Relaxed structures: CoAgCu3

Biaxial strain was applied to CoAgCu3 in the (001) plane. Positive strain is tensile. The atoms and the rest of the lattice relaxed, so that the only stress is the imposed one.

CoAgCu3 (I4mm), -0.8% biaxial strain in the (001) plane, spin-polarized, relaxed in PBEsol (VASP):
{"group": "I4mm", "cell": {"a": 2.588, "c": 18.263}, "sites": [["Ag", "2a", 0, 0, 0.0001], ["Co", "2a", 0, 0, 0.2034], ["Cu", "2a", 0, 0, 0.3897], ["Cu", "2a", 0, 0, 0.6111], ["Cu", "2a", 0, 0, 0.7957]]}

CoAgCu3 (I4mm), +0.8% biaxial strain in the (001) plane, spin-polarized, relaxed in PBEsol (VASP):
{"group": "I4mm", "cell": {"a": 2.629, "c": 17.832}, "sites": [["Ag", "2a", 0, 0, 0.0002], ["Co", "2a", 0, 0, 0.2036], ["Cu", "2a", 0, 0, 0.3892], ["Cu", "2a", 0, 0, 0.6116], ["Cu", "2a", 0, 0, 0.7955]]}

CoAgCu3 (I4mm), +1.6% biaxial strain in the (001) plane, spin-polarized, relaxed in PBEsol (VASP):
{"group": "I4mm", "cell": {"a": 2.65, "c": 17.593}, "sites": [["Ag", "2a", 0, 0, 0.0003], ["Co", "2a", 0, 0, 0.2037], ["Cu", "2a", 0, 0, 0.3888], ["Cu", "2a", 0, 0, 0.6119], ["Cu", "2a", 0, 0, 0.7953]]}

CoAgCu3 (I4mm), +1.6% biaxial strain in the (001) plane, other dimensions held, spin-polarized, relaxed in PBEsol (VASP):
{"group": "I4mm", "cell": {"a": 2.65, "c": 18.053}, "sites": [["Ag", "2a", 0, 0, 0.0002], ["Co", "2a", 0, 0, 0.2036], ["Cu", "2a", 0, 0, 0.389], ["Cu", "2a", 0, 0, 0.6119], ["Cu", "2a", 0, 0, 0.7953]]}
